Triclinic In4Bi2Se9 from first principles

This crystal was derived from Bi2Se3 (R-3m) by replacing 66.7% of the Bi by Sb in an ordered pattern, then replacing Sb by In.

Method
The geometry is from r2SCAN+D3(BJ) (VASP, 450 eV cutoff) under symmetry constraints. Single-point runs followed with the hybrid HSE06+D3(BJ) (VASP). Values from rev-vdW-DF2 (VASP) follow a separate relaxation.

Computing times, on virtual CPUs of a shared Intel Xeon server
Method | k-points | One run
r2SCAN+D3(BJ) (VASP) | 4×4×3 | not given
r2SCAN+D3(BJ) (GPAW) | 4×4×3 | 25 min on 8 CPUs
rev-vdW-DF2 (VASP) | 4×4×3 | not given
r2SCAN+rVV10 (VASP) | 4×4×3 | not given
r2SCAN-L (VASP) | 4×4×3 | not given
B1WC (VASP) | 2×2×2 | not given
HSE06+D3(BJ) (VASP) | 3×3×2 | not given
One run is the wall time to compute the 15-atom cell from scratch, at fixed geometry with those k-points, plus any analysis of its bands, orbitals and charges, which differs between methods. Semilocal runs correct the energies, forces and stresses of HSE06+D3(BJ) (VASP) for a coarse k-mesh, and a single run's time leaves them out.

Spin-orbit coupling is left out of the properties listed below, though the crystal holds Bi. The HSE06+D3(BJ) k-mesh is coarse, which can put its gap about 0.05 eV off.

Structure
data_In4Bi2Se9
_symmetry_space_group_name_H-M 'P-1'
_symmetry_Int_Tables_number 2
_cell_length_a 6.96
_cell_length_b 6.963
_cell_length_c 9.854
_cell_angle_alpha 75.57
_cell_angle_beta 83.91
_cell_angle_gamma 60.21
loop_
_atom_site_label
_atom_site_fract_x
_atom_site_fract_y
_atom_site_fract_z
Se1 0 0 0
Se2 0.687 0.6866 0.0003
Se3 0.0095 0.2157 0.3447
Se4 0.3209 0.5654 0.3403
Se5 0.3326 0.1252 0.6548
In1 0.0055 0.3954 0.8046
Bi1 0.6663 0.2677 0.196
In2 0.3298 0.9398 0.1944

In has 6 Se at 2.67 to 3.05 Å; Bi has 6 Se at 2.76 to 3.13 Å.

Properties
Method | Band gap (eV) | Formation energy (eV/atom) | Volume per atom (Å³) | Harmonic-mean electron mass (m_e)
r2SCAN+D3(BJ) | 0.76 | −0.588 | 26.75 | 0.430
HSE06+D3(BJ) | 1.06 | n/a | n/a | 0.401
rev-vdW-DF2 | 0.43 | −0.448 | 26.87 | 0.494

In r2SCAN+D3(BJ) the gap is indirect; the valence edge is mainly Se p; the conduction edge is mainly In s and Se p.

Stability
At 0 K, the machine-learned potential MACE-MPA-0+D3(BJ) finds a vibration that is very soft or unstable.